Relaxed structures: GaVC2

One point defect at a time was put into GaVC2: Ga-on-V antisite; Ga vacancy; V-on-Ga antisite. The perfect cell has 28 atoms. Its lattice was held, and the atoms relaxed.

GaVC2 (R3m), relaxed in PBEsol (VASP):
{"group": "R3m", "cell": {"a": 3.263, "c": 15.398}, "sites": [["C", "3a", 0, 0, 0.005], ["C", "3a", 0, 0, 0.4935], ["Ga", "3a", 0, 0, 0.6286], ["V", "3a", 0, 0, 0.1229]]}

A neutral Ga-on-V antisite in GaVC2 (R3m), 28-atom cell, spin-polarized, relaxed in PBEsol (VASP):
{"group": "R3", "cell": {"a": 8.632, "c": 15.398}, "sites": [["C", "3a", 0, 0, 0.4244], ["C", "3a", 0, 0, 0.9225], ["C", "9b", 0.0483, 0.8005, 0.5907], ["C", "9b", 0.0507, 0.8117, 0.1004], ["C", "9b", 0.1377, 0.4281, 0.921], ["C", "9b", 0.143, 0.4286, 0.4329], ["Ga", "3a", 0, 0, 0.0574], ["Ga", "3a", 0, 0, 0.5534], ["Ga", "9b", 0.0482, 0.8083, 0.7251], ["Ga", "9b", 0.1422, 0.4295, 0.0556], ["V", "9b", 0.043, 0.8089, 0.2196], ["V", "9b", 0.1449, 0.4305, 0.552]]}

A neutral Ga vacancy in GaVC2 (R3m), 28-atom cell, spin-polarized, relaxed in PBEsol (VASP):
{"group": "R3", "cell": {"a": 8.632, "c": 15.398}, "sites": [["C", "3a", 0, 0, 0.2889], ["C", "3a", 0, 0, 0.7681], ["C", "9b", 0.0432, 0.8078, 0.4455], ["C", "9b", 0.0487, 0.8009, 0.9602], ["C", "9b", 0.142, 0.425, 0.7789], ["C", "9b", 0.1447, 0.426, 0.2906], ["Ga", "9b", 0.0535, 0.8143, 0.5809], ["Ga", "9b", 0.14, 0.4251, 0.9132], ["V", "3a", 0, 0, 0.4082], ["V", "9b", 0.0489, 0.813, 0.0774], ["V", "9b", 0.146, 0.4283, 0.4102]]}

A neutral V-on-Ga antisite in GaVC2 (R3m), 28-atom cell, spin-polarized, relaxed in PBEsol (VASP):
{"group": "R3", "cell": {"a": 8.632, "c": 15.398}, "sites": [["C", "3a", 0, 0, 0.2905], ["C", "3a", 0, 0, 0.7846], ["C", "9b", 0.0414, 0.8039, 0.4443], ["C", "9b", 0.046, 0.818, 0.9525], ["C", "9b", 0.1414, 0.4278, 0.7797], ["C", "9b", 0.1454, 0.4298, 0.2923], ["Ga", "9b", 0.0494, 0.8111, 0.5805], ["Ga", "9b", 0.1405, 0.4288, 0.915], ["V", "3a", 0, 0, 0.4095], ["V", "3a", 0, 0, 0.9129], ["V", "9b", 0.0466, 0.8145, 0.0751], ["V", "9b", 0.1442, 0.4265, 0.4113]]}
